Monoclinic RuNiCu4Al6 from first principles

This crystal was built from RuCoCu4Al6 (Pm; itself made from Al2Cu by substitution) by replacing Co by Ni.

How was it computed?
We optimised the atoms and lattice with plane-wave PBEsol in VASP, keeping the symmetry. For comparison we relaxed it with the machine-learned potential SevenNet-0.

Computing times, on virtual CPUs of a shared server
Method | k-points | One run
PBEsol (VASP) | 5×7×7 | 2.8 min on 4 CPUs
SevenNet-0 | n/a | under 1 s on 1 CPU
One run is the wall time to compute the 12-atom cell from scratch, at fixed geometry with those k-points, plus any analysis of its bands, orbitals and charges, which differs between methods.

A machine-learned potential finds that this structure, once disturbed, distorts and gains at least 37 meV per atom. The density of states is a broadened average over interpolated bands, and can be 20% or more from the value at the Fermi level itself. The properties listed below are for a state with no moment on Ni.

Where are the atoms?
The crystal is monoclinic (P2/m). Its primitive cell in POSCAR format:
RuNiCu4Al6
1.0
7.0241 0 0.0977
0 4.7223 0
0.0943 0 4.8934
Al Ni Cu Ru
6 1 4 1
Direct
0.3863 0 0.8657
0.1137 0 0.4676
0.25 0.5 0.1667
0.8883 0.5 0.4714
0.6117 0.5 0.8619
0.75 0 0.1667
0.25 0.5 0.6667
0.01 0.2492 0.939
0.01 0.7508 0.939
0.49 0.7508 0.3943
0.49 0.2492 0.3943
0.75 0 0.6667

What does the calculation predict?
Method | Formation energy (eV/atom) | Volume per atom (Å³) | Density of states within 0.4 eV of E_F (states/eV per atom)
PBEsol | −0.257 | 13.52 | 0.32
SevenNet-0 | −0.321 | 13.80 | n/a

It has no band gap in PBEsol.

What is known of its stability?
At 0 K, SevenNet-0 finds it unstable, with imaginary vibration at the zone centre (down to 64i cm⁻¹).